Crystal record: Ca2PdZn2 (Immm)

The starting structure is a calculated one from the Alexandria database (agm003400701).

How was it computed?
r2SCAN: meta-GGA DFT (our DFT code), gave the structure
HSE06: hybrid DFT (our DFT code), relaxed for itself

Computing times, on virtual CPUs of a shared AMD EPYC server
Method | k-points | One run
r2SCAN (our DFT code) | 10×10×10 | 56 s on 1 CPU
r2SCAN+SOC (our DFT code) | 10×10×10 | 87 s on 2 CPUs
HSE06 (our DFT code) | 8×8×8 | 38 s on 6 CPUs
HISS (our DFT code) | 8×8×8 | 43 s on 6 CPUs
One run is the wall time to compute the 5-atom cell from scratch, at fixed geometry with those k-points, plus any analysis of its bands, orbitals and charges, which differs between methods.

The plasma energy is the unscreened one, from the bands' slopes on the Fermi surface, which was sampled on a fine grid of its own, and not on the k-mesh. It is not the plasmon's energy, which is shifted by transitions between bands. Among metals that have been measured, Drude fits to optical data mostly come within 10% of such values for simple and noble metals. They are up to about 40% lower for transition metals and their compounds, and lower still for strongly correlated ones. The mean over directions is a root mean square. The resistivity is only the part that phonons cause in a perfect, ordered crystal, by the Boltzmann equation with harmonic phonons and no thermal expansion. In tests, half of 74 compounds measured 1.1 to 2 times r2SCAN's value, or 1.2 to 2.1 times PBEsol's, in part from their defects. A quarter measured more, carbides often several times as much, and a few about a third less than was computed. The mean over directions is the inverse of the mean conductivity, and is near a polycrystal's value. HSE06 tends to make a metal's bands too wide and its moments too large, so a GGA is often nearer to measurement.

Where are the atoms?
The crystal is orthorhombic (Immm). Its primitive cell in POSCAR format:
Ca2PdZn2
1.0
-2.3154 2.5154 4.6772
2.3154 -2.5154 4.6772
2.3154 2.5154 -4.6772
Ca Zn Pd
2 2 1
Direct
0.3113 0.3113 0
0.6887 0.6887 0
0.2493 0 0.2493
0.7507 0 0.7507
0 0.5 0.5

What does the calculation predict?
Method | Formation energy (eV/atom) | Volume per atom (Å³) | Resistivity from phonons at 300 K (mean over directions), in μΩ cm | Drude plasma energy (mean over directions), in eV
r2SCAN | −0.479 | 21.79 | 19.6 | 4.75
HSE06 | −0.479 | 22.69 | n/a | n/a

It has no band gap in r2SCAN. It has none in HSE06 or HISS either. N12 in the program VASP disagrees on the formation energy, giving −0.353 eV/atom.

What is known of its stability?
At 0 K, r2SCAN finds no imaginary vibration in a supercell of 320 atoms.